Computed properties of FeCoPtNi5 (P4/mmm)

The starting structure is that of Ni3Fe (Pm-3m), with 1/2 of the Fe replaced by Pt and 1/6 of the Ni replaced by Co in one ordered arrangement.

PBE: plane-wave DFT (VASP), gave the structure
PET-OMat-S: machine-learned potential, relaxed for itself

Computing times, on virtual CPUs of a shared server
Method | k-points | One run
PBE (VASP) | 10×10×5 | 3.7 min on 2 CPUs
PET-OMat-S | n/a | under 1 s on 1 CPU
One run is the wall time to compute the 8-atom cell from scratch, at fixed geometry with those k-points, plus any analysis of its bands, orbitals and charges, which differs between methods.

The density of states is a broadened average over interpolated bands, and can be 20% or more from the value at the Fermi level itself. Bulk FeCoPtNi5 was computed with parallel spins. At its relaxed geometry under PBE, one antiparallel start ends about 30 meV per magnetic atom higher, and no other order was tried. The k-mesh alone can make changes of about 3% in the density of states, so its trend here is hardly resolved.

Tetragonal, P4/mmm (No. 123), with a = 3.602 Å, c = 7.198 Å
Fe 1a (0, 0, 0)
Co 1d (1/2, 1/2, 1/2)
Ni 1c (1/2, 1/2, 0), 4i (0, 1/2, 0.241)
Pt 1b (0, 0, 1/2)

Property | PBE | PET-OMat-S
Formation energy (eV/atom) | −0.062 | −0.063
Spin moment per atom (μB) | 1.02 | n/a
Volume per atom (Å³) | 11.67 | 11.58
Bulk modulus (GPa) | n/a | 181
Density of states at E_F (states/eV per atom) | 1.18 | n/a

It has no band gap in PBE, and the states at the Fermi level are mainly Ni d.

At 0 K, PET-OMat-S finds no imaginary vibration in a supercell of 32 atoms.